Relaxed structures: Li3AlH6

A uniaxial stress strained Li3AlH6 along [0001]. Positive strain is tensile. The atoms and the rest of the lattice relaxed, so that the only stress is the imposed one.

Li3AlH6 (R-3), relaxed in PBEsol (VASP):
{"group": "R-3", "cell": {"a": 7.943, "c": 9.357}, "sites": [["Al", "3a", 0, 0, 0], ["Al", "3b", 0, 0, 0.5], ["H", "18f", 0.023, 0.8385, 0.8867], ["H", "18f", 0.024, 0.8276, 0.3997], ["Li", "18f", 0.0438, 0.7749, 0.2069]]}

Li3AlH6 (R-3), relaxed in MS2 (GPAW):
{"group": "R-3", "cell": {"a": 7.939, "c": 9.356}, "sites": [["Al", "3a", 0, 0, 0], ["Al", "3b", 0, 0, 0.5], ["H", "18f", 0.0232, 0.8393, 0.8879], ["H", "18f", 0.0254, 0.8302, 0.3997], ["Li", "18f", 0.0433, 0.7746, 0.2074]]}

Li3AlH6 (R-3), relaxed in PBE+D3(BJ) (SIESTA):
{"group": "R-3", "cell": {"a": 7.866, "c": 9.261}, "sites": [["Al", "3a", 0, 0, 0], ["Al", "3b", 0, 0, 0.5], ["H", "18f", 0.0229, 0.8257, 0.399], ["H", "18f", 0.0232, 0.8376, 0.8856], ["Li", "18f", 0.042, 0.7745, 0.2084]]}

Li3AlH6 (R-3), +1% uniaxial strain along [0001], relaxed in PBEsol (VASP):
{"group": "R-3", "cell": {"a": 7.924, "c": 9.45}, "sites": [["Al", "3a", 0, 0, 0], ["Al", "3b", 0, 0, 0.5], ["H", "18f", 0.0232, 0.8384, 0.8875], ["H", "18f", 0.0239, 0.8273, 0.4001], ["Li", "18f", 0.0438, 0.7756, 0.2075]]}

Li3AlH6 (R-3), +1% uniaxial strain along [0001], relaxed in MS2 (GPAW):
{"group": "R-3", "cell": {"a": 7.921, "c": 9.447}, "sites": [["Al", "3a", 0, 0, 0], ["Al", "3b", 0, 0, 0.5], ["H", "18f", 0.0235, 0.8393, 0.8885], ["H", "18f", 0.0255, 0.8299, 0.4002], ["Li", "18f", 0.0433, 0.7755, 0.2081]]}

Li3AlH6 (R-3), +1% uniaxial strain along [0001], relaxed in PBE+D3(BJ) (SIESTA):
{"group": "R-3", "cell": {"a": 7.849, "c": 9.344}, "sites": [["Al", "3a", 0, 0, 0], ["Al", "3b", 0, 0, 0.5], ["H", "18f", 0.023, 0.8255, 0.3994], ["H", "18f", 0.0235, 0.8376, 0.8862], ["Li", "18f", 0.042, 0.7754, 0.209]]}

Li3AlH6 (R-3), +2% uniaxial strain along [0001], relaxed in PBEsol (VASP):
{"group": "R-3", "cell": {"a": 7.906, "c": 9.544}, "sites": [["Al", "3a", 0, 0, 0], ["Al", "3b", 0, 0, 0.5], ["H", "18f", 0.0234, 0.8384, 0.8882], ["H", "18f", 0.0238, 0.827, 0.4006], ["Li", "18f", 0.0438, 0.7764, 0.2082]]}

Li3AlH6 (R-3), +2% uniaxial strain along [0001], relaxed in MS2 (GPAW):
{"group": "R-3", "cell": {"a": 7.904, "c": 9.54}, "sites": [["Al", "3a", 0, 0, 0], ["Al", "3b", 0, 0, 0.5], ["H", "18f", 0.0237, 0.8393, 0.8892], ["H", "18f", 0.0255, 0.8298, 0.4006], ["Li", "18f", 0.0433, 0.7763, 0.2087]]}

Li3AlH6 (R-3), +2% uniaxial strain along [0001], relaxed in PBE+D3(BJ) (SIESTA):
{"group": "R-3", "cell": {"a": 7.832, "c": 9.437}, "sites": [["Al", "3a", 0, 0, 0], ["Al", "3b", 0, 0, 0.5], ["H", "18f", 0.023, 0.8253, 0.3998], ["H", "18f", 0.0238, 0.8376, 0.8869], ["Li", "18f", 0.042, 0.7763, 0.2097]]}

Li3AlH6 (R-3), +3% uniaxial strain along [0001], relaxed in PBEsol (VASP):
{"group": "R-3", "cell": {"a": 7.888, "c": 9.638}, "sites": [["Al", "3a", 0, 0, 0], ["Al", "3b", 0, 0, 0.5], ["H", "18f", 0.0236, 0.8383, 0.8889], ["H", "18f", 0.0238, 0.8267, 0.401], ["Li", "18f", 0.0439, 0.7771, 0.2087]]}

Li3AlH6 (R-3), +3% uniaxial strain along [0001], relaxed in MS2 (GPAW):
{"group": "R-3", "cell": {"a": 7.888, "c": 9.634}, "sites": [["Al", "3a", 0, 0, 0], ["Al", "3b", 0, 0, 0.5], ["H", "18f", 0.024, 0.8392, 0.8899], ["H", "18f", 0.0259, 0.8297, 0.401], ["Li", "18f", 0.0434, 0.7769, 0.2092]]}

Li3AlH6 (R-3), +3% uniaxial strain along [0001], relaxed in PBE+D3(BJ) (SIESTA):
{"group": "R-3", "cell": {"a": 7.815, "c": 9.529}, "sites": [["Al", "3a", 0, 0, 0], ["Al", "3b", 0, 0, 0.5], ["H", "18f", 0.0231, 0.8252, 0.4001], ["H", "18f", 0.0241, 0.8376, 0.8876], ["Li", "18f", 0.042, 0.7772, 0.2104]]}

Li3AlH6 (R-3), +3% uniaxial strain along [0001], other dimensions held, relaxed in PBEsol (VASP):
{"group": "R-3", "cell": {"a": 7.942, "c": 9.638}, "sites": [["Al", "3a", 0, 0, 0], ["Al", "3b", 0, 0, 0.5], ["H", "18f", 0.0233, 0.8386, 0.8889], ["H", "18f", 0.0247, 0.8281, 0.401], ["Li", "18f", 0.0439, 0.7767, 0.2083]]}

Li3AlH6 (R-3), +3% uniaxial strain along [0001], other dimensions held, relaxed in MS2 (GPAW):
{"group": "R-3", "cell": {"a": 7.939, "c": 9.634}, "sites": [["Al", "3a", 0, 0, 0], ["Al", "3b", 0, 0, 0.5], ["H", "18f", 0.0237, 0.8396, 0.89], ["H", "18f", 0.0264, 0.8308, 0.4011], ["Li", "18f", 0.0435, 0.7766, 0.2089]]}

Li3AlH6 (R-3), +3% uniaxial strain along [0001], other dimensions held, relaxed in PBE+D3(BJ) (SIESTA):
{"group": "R-3", "cell": {"a": 7.864, "c": 9.529}, "sites": [["Al", "3a", 0, 0, 0], ["Al", "3b", 0, 0, 0.5], ["H", "18f", 0.0238, 0.8379, 0.8877], ["H", "18f", 0.0239, 0.8264, 0.4001], ["Li", "18f", 0.0421, 0.7767, 0.2099]]}
